Relaxed structures: Sn3Ge7

In Sn3Ge7, every Sn atom was replaced by Si or Pb. Each began in the structure of Sn3Ge7, and the atoms and the lattice relaxed within its symmetry.

Sn3Ge7 (R3m), relaxed in r2SCAN (our DFT code):
{"group": "R3m", "cell": {"a": 4.201, "c": 52.038}, "sites": [["Ge", "3a", 0, 0, 0.0525], ["Ge", "3a", 0, 0, 0.1984], ["Ge", "3a", 0, 0, 0.2459], ["Ge", "3a", 0, 0, 0.4553], ["Ge", "3a", 0, 0, 0.5936], ["Ge", "3a", 0, 0, 0.8031], ["Ge", "3a", 0, 0, 0.8506], ["Sn", "3a", 0, 0, 0.002], ["Sn", "3a", 0, 0, 0.4042], ["Sn", "3a", 0, 0, 0.6445]]}

Sn3Ge7 (R3m), relaxed in PBEsol (our DFT code):
{"group": "R3m", "cell": {"a": 4.185, "c": 52.146}, "sites": [["Ge", "3a", 0, 0, 0.0526], ["Ge", "3a", 0, 0, 0.1983], ["Ge", "3a", 0, 0, 0.2457], ["Ge", "3a", 0, 0, 0.4554], ["Ge", "3a", 0, 0, 0.5934], ["Ge", "3a", 0, 0, 0.8031], ["Ge", "3a", 0, 0, 0.8505], ["Sn", "3a", 0, 0, 0.0023], ["Sn", "3a", 0, 0, 0.4045], ["Sn", "3a", 0, 0, 0.6441]]}

Sn3Ge7 (R3m), relaxed in r2SCAN+rVV10 (our DFT code):
{"group": "R3m", "cell": {"a": 4.182, "c": 51.84}, "sites": [["Ge", "3a", 0, 0, 0.0525], ["Ge", "3a", 0, 0, 0.1983], ["Ge", "3a", 0, 0, 0.2459], ["Ge", "3a", 0, 0, 0.4553], ["Ge", "3a", 0, 0, 0.5936], ["Ge", "3a", 0, 0, 0.8031], ["Ge", "3a", 0, 0, 0.8506], ["Sn", "3a", 0, 0, 0.0021], ["Sn", "3a", 0, 0, 0.4043], ["Sn", "3a", 0, 0, 0.6444]]}

Sn3Ge7 (R3m), relaxed in HSE06 (our DFT code):
{"group": "R3m", "cell": {"a": 4.208, "c": 51.892}, "sites": [["Ge", "3a", 0, 0, 0.1494], ["Ge", "3a", 0, 0, 0.1971], ["Ge", "3a", 0, 0, 0.406], ["Ge", "3a", 0, 0, 0.5449], ["Ge", "3a", 0, 0, 0.7538], ["Ge", "3a", 0, 0, 0.8016], ["Ge", "3a", 0, 0, 0.9477], ["Sn", "3a", 0, 0, 0.3551], ["Sn", "3a", 0, 0, 0.5961], ["Sn", "3a", 0, 0, 0.9982]]}

Sn3Ge7 (R3m), relaxed in LDA (CP2K):
{"group": "R3m", "cell": {"a": 4.132, "c": 51.041}, "sites": [["Ge", "3a", 0, 0, 0.0524], ["Ge", "3a", 0, 0, 0.1985], ["Ge", "3a", 0, 0, 0.2461], ["Ge", "3a", 0, 0, 0.4551], ["Ge", "3a", 0, 0, 0.5939], ["Ge", "3a", 0, 0, 0.8029], ["Ge", "3a", 0, 0, 0.8506], ["Sn", "3a", 0, 0, 0.0017], ["Sn", "3a", 0, 0, 0.404], ["Sn", "3a", 0, 0, 0.6449]]}

Si3Ge7 (R3m), relaxed in r2SCAN (our DFT code):
{"group": "R3m", "cell": {"a": 3.959, "c": 48.484}, "sites": [["Ge", "3a", 0, 0, 0.0495], ["Ge", "3a", 0, 0, 0.2004], ["Ge", "3a", 0, 0, 0.2509], ["Ge", "3a", 0, 0, 0.4486], ["Ge", "3a", 0, 0, 0.6016], ["Ge", "3a", 0, 0, 0.7992], ["Ge", "3a", 0, 0, 0.8498], ["Si", "3a", 0, 0, 0.3991], ["Si", "3a", 0, 0, 0.6512], ["Si", "3a", 0, 0, 0.9998]]}

Si3Ge7 (R3m), relaxed in PBEsol (our DFT code):
{"group": "R3m", "cell": {"a": 3.956, "c": 48.447}, "sites": [["Ge", "3a", 0, 0, 0.1502], ["Ge", "3a", 0, 0, 0.2008], ["Ge", "3a", 0, 0, 0.3983], ["Ge", "3a", 0, 0, 0.5515], ["Ge", "3a", 0, 0, 0.749], ["Ge", "3a", 0, 0, 0.7996], ["Ge", "3a", 0, 0, 0.9505], ["Si", "3a", 0, 0, 0.0003], ["Si", "3a", 0, 0, 0.3487], ["Si", "3a", 0, 0, 0.601]]}

Si3Ge7 (R3m), relaxed in HSE06 (our DFT code):
{"group": "R3m", "cell": {"a": 3.964, "c": 48.549}, "sites": [["Ge", "3a", 0, 0, 0.0495], ["Ge", "3a", 0, 0, 0.2004], ["Ge", "3a", 0, 0, 0.251], ["Ge", "3a", 0, 0, 0.4485], ["Ge", "3a", 0, 0, 0.6017], ["Ge", "3a", 0, 0, 0.7992], ["Ge", "3a", 0, 0, 0.8498], ["Si", "3a", 0, 0, 0.399], ["Si", "3a", 0, 0, 0.6513], ["Si", "3a", 0, 0, 0.9998]]}

Si3Ge7 (R3m), relaxed in LDA (CP2K):
{"group": "R3m", "cell": {"a": 3.907, "c": 47.849}, "sites": [["Ge", "3a", 0, 0, 0.1502], ["Ge", "3a", 0, 0, 0.2007], ["Ge", "3a", 0, 0, 0.3986], ["Ge", "3a", 0, 0, 0.5513], ["Ge", "3a", 0, 0, 0.7492], ["Ge", "3a", 0, 0, 0.7997], ["Ge", "3a", 0, 0, 0.9504], ["Si", "3a", 0, 0, 0.0002], ["Si", "3a", 0, 0, 0.3489], ["Si", "3a", 0, 0, 0.6008]]}

Pb3Ge7 (R3m), unstable to distortion according to a learned potential, relaxed in r2SCAN (our DFT code):
{"group": "R3m", "cell": {"a": 3.964, "c": 60.855}, "sites": [["Ge", "3a", 0, 0, 0.0588], ["Ge", "3a", 0, 0, 0.1957], ["Ge", "3a", 0, 0, 0.2362], ["Ge", "3a", 0, 0, 0.4609], ["Ge", "3a", 0, 0, 0.5838], ["Ge", "3a", 0, 0, 0.808], ["Ge", "3a", 0, 0, 0.8486], ["Pb", "3a", 0, 0, 0.0122], ["Pb", "3a", 0, 0, 0.4159], ["Pb", "3a", 0, 0, 0.6298]]}

Pb3Ge7 (R3m), unstable to distortion according to a learned potential, relaxed in PBEsol (our DFT code):
{"group": "R3m", "cell": {"a": 3.949, "c": 60.224}, "sites": [["Ge", "3a", 0, 0, 0.151], ["Ge", "3a", 0, 0, 0.1919], ["Ge", "3a", 0, 0, 0.4148], ["Ge", "3a", 0, 0, 0.5394], ["Ge", "3a", 0, 0, 0.7626], ["Ge", "3a", 0, 0, 0.8035], ["Ge", "3a", 0, 0, 0.9431], ["Pb", "3a", 0, 0, 0.3682], ["Pb", "3a", 0, 0, 0.5848], ["Pb", "3a", 0, 0, 0.9907]]}

Pb3Ge7 (R3m), unstable to distortion according to a learned potential, relaxed in r2SCAN+rVV10 (our DFT code):
{"group": "R3m", "cell": {"a": 3.941, "c": 60.531}, "sites": [["Ge", "3a", 0, 0, 0.1514], ["Ge", "3a", 0, 0, 0.1919], ["Ge", "3a", 0, 0, 0.4159], ["Ge", "3a", 0, 0, 0.5392], ["Ge", "3a", 0, 0, 0.7635], ["Ge", "3a", 0, 0, 0.8041], ["Ge", "3a", 0, 0, 0.9416], ["Pb", "3a", 0, 0, 0.3697], ["Pb", "3a", 0, 0, 0.5842], ["Pb", "3a", 0, 0, 0.9885]]}

Pb3Ge7 (R3m), unstable to distortion according to a learned potential, relaxed in HSE06 (our DFT code):
{"group": "R3m", "cell": {"a": 3.968, "c": 60.877}, "sites": [["Ge", "3a", 0, 0, 0.1515], ["Ge", "3a", 0, 0, 0.192], ["Ge", "3a", 0, 0, 0.4161], ["Ge", "3a", 0, 0, 0.5392], ["Ge", "3a", 0, 0, 0.7637], ["Ge", "3a", 0, 0, 0.8042], ["Ge", "3a", 0, 0, 0.9411], ["Pb", "3a", 0, 0, 0.3701], ["Pb", "3a", 0, 0, 0.584], ["Pb", "3a", 0, 0, 0.988]]}

Pb3Ge7 (R3m), unstable to distortion according to a learned potential, relaxed in LDA (CP2K):
{"group": "R3m", "cell": {"a": 3.898, "c": 58.869}, "sites": [["Ge", "3a", 0, 0, 0.0577], ["Ge", "3a", 0, 0, 0.1963], ["Ge", "3a", 0, 0, 0.2376], ["Ge", "3a", 0, 0, 0.46], ["Ge", "3a", 0, 0, 0.5853], ["Ge", "3a", 0, 0, 0.8075], ["Ge", "3a", 0, 0, 0.8488], ["Pb", "3a", 0, 0, 0.0102], ["Pb", "3a", 0, 0, 0.4147], ["Pb", "3a", 0, 0, 0.6319]]}

Pb3Ge7 (R3m), held on the lattice of Sn3Ge7, relaxed in r2SCAN (our DFT code):
{"group": "R3m", "cell": {"a": 4.201, "c": 52.036}, "sites": [["Ge", "3a", 0, 0, 0.0539], ["Ge", "3a", 0, 0, 0.1973], ["Ge", "3a", 0, 0, 0.2439], ["Ge", "3a", 0, 0, 0.4579], ["Ge", "3a", 0, 0, 0.5903], ["Ge", "3a", 0, 0, 0.8042], ["Ge", "3a", 0, 0, 0.8508], ["Pb", "3a", 0, 0, 0.0035], ["Pb", "3a", 0, 0, 0.4065], ["Pb", "3a", 0, 0, 0.6415]]}

Pb3Ge7 (R3m), held on the lattice of Sn3Ge7, relaxed in PBEsol (our DFT code):
{"group": "R3m", "cell": {"a": 4.185, "c": 52.145}, "sites": [["Ge", "3a", 0, 0, 0.0541], ["Ge", "3a", 0, 0, 0.1971], ["Ge", "3a", 0, 0, 0.2437], ["Ge", "3a", 0, 0, 0.4583], ["Ge", "3a", 0, 0, 0.5898], ["Ge", "3a", 0, 0, 0.8044], ["Ge", "3a", 0, 0, 0.851], ["Pb", "3a", 0, 0, 0.0038], ["Pb", "3a", 0, 0, 0.407], ["Pb", "3a", 0, 0, 0.6409]]}

Pb3Ge7 (R3m), held on the lattice of Sn3Ge7, relaxed in HSE06 (our DFT code):
{"group": "R3m", "cell": {"a": 4.209, "c": 51.888}, "sites": [["Ge", "3a", 0, 0, 0.1491], ["Ge", "3a", 0, 0, 0.196], ["Ge", "3a", 0, 0, 0.4092], ["Ge", "3a", 0, 0, 0.5425], ["Ge", "3a", 0, 0, 0.7557], ["Ge", "3a", 0, 0, 0.8026], ["Ge", "3a", 0, 0, 0.9462], ["Pb", "3a", 0, 0, 0.358], ["Pb", "3a", 0, 0, 0.5939], ["Pb", "3a", 0, 0, 0.9968]]}

Pb3Ge7 (R3m), held on the lattice of Sn3Ge7, relaxed in LDA (CP2K):
{"group": "R3m", "cell": {"a": 4.132, "c": 51.037}, "sites": [["Ge", "3a", 0, 0, 0.1492], ["Ge", "3a", 0, 0, 0.1963], ["Ge", "3a", 0, 0, 0.4083], ["Ge", "3a", 0, 0, 0.5432], ["Ge", "3a", 0, 0, 0.7551], ["Ge", "3a", 0, 0, 0.8022], ["Ge", "3a", 0, 0, 0.9467], ["Pb", "3a", 0, 0, 0.3571], ["Pb", "3a", 0, 0, 0.5946], ["Pb", "3a", 0, 0, 0.9974]]}
